Monoclinic Sr2ZrSnO6 from first principles

This crystal was built from SrTiO3 (P21/m) by replacing 50% of the Ti by Zr in an ordered pattern, then replacing Ti by Sn.

The DFT code relaxed the cell in r2SCAN, with the DFT code's soft PAW datasets, plane waves to 500 eV, Gaussian smearing of 0.1 eV. A copy was also relaxed with the hybrid HSE06 and PBEsol.

Computing times, on virtual CPUs of a shared AMD EPYC server
Method | k-points | One run
r2SCAN | 6×9×4 | 2 min on 1 CPU
PBEsol | 6×9×4 | 88 s on 1 CPU
r2SCAN+rVV10 | 6×9×4 | 79 s on 1 CPU
r2SCANh | 3×4×2 | 1.8 min on 1 CPU
HSE06 | 6×9×4 | 77 s on 6 CPUs
One run is the wall time to compute the 10-atom cell from scratch, at fixed geometry with those k-points, plus any analysis of its bands, orbitals and charges, which differs between methods. Semilocal runs correct the energies, forces and stresses of r2SCANh for a coarse k-mesh, and a single run's time leaves them out.

data_Sr2ZrSnO6
_symmetry_space_group_name_H-M 'Pm'
_symmetry_Int_Tables_number 6
_cell_length_a 6.094
_cell_length_b 3.923
_cell_length_c 8.222
_cell_angle_alpha 90
_cell_angle_beta 110.22
_cell_angle_gamma 90
loop_
_atom_site_label
_atom_site_fract_x
_atom_site_fract_y
_atom_site_fract_z
O1 0.1877 0.5 0.6346
O2 0.8204 0 0.3674
O3 0.5873 0.5 0.1137
O4 0.4177 0 0.9003
O5 0.7463 0.5 0.7571
O6 0.2373 0 0.2264
Zr1 0.4809 0.5 0.8298
Sn1 0.5221 0 0.1755
Sr1 0.0535 0.5 0.3157
Sr2 0.9468 0 0.6794

Property | Method and value
Band gap (eV) | r2SCAN gives 3.36, HSE06 gives 4.49, PBEsol gives 2.80
Formation energy (eV/atom) | r2SCAN gives −2.874, HSE06 gives −2.724, PBEsol gives −2.706
Volume per atom (Å³) | r2SCAN gives 18.44, HSE06 gives 18.46, PBEsol gives 18.23
Bulk modulus (GPa) | PBEsol gives 70
Harmonic-mean electron mass (m_e) | r2SCAN gives 0.518, HSE06 gives 0.507, PBEsol gives 0.522

In r2SCAN the valence edge is mainly O p. The force field rigid-ion Morse has no result, as it relaxes the crystal to another structure.

At 0 K, r2SCAN finds no imaginary vibration at the zone centre.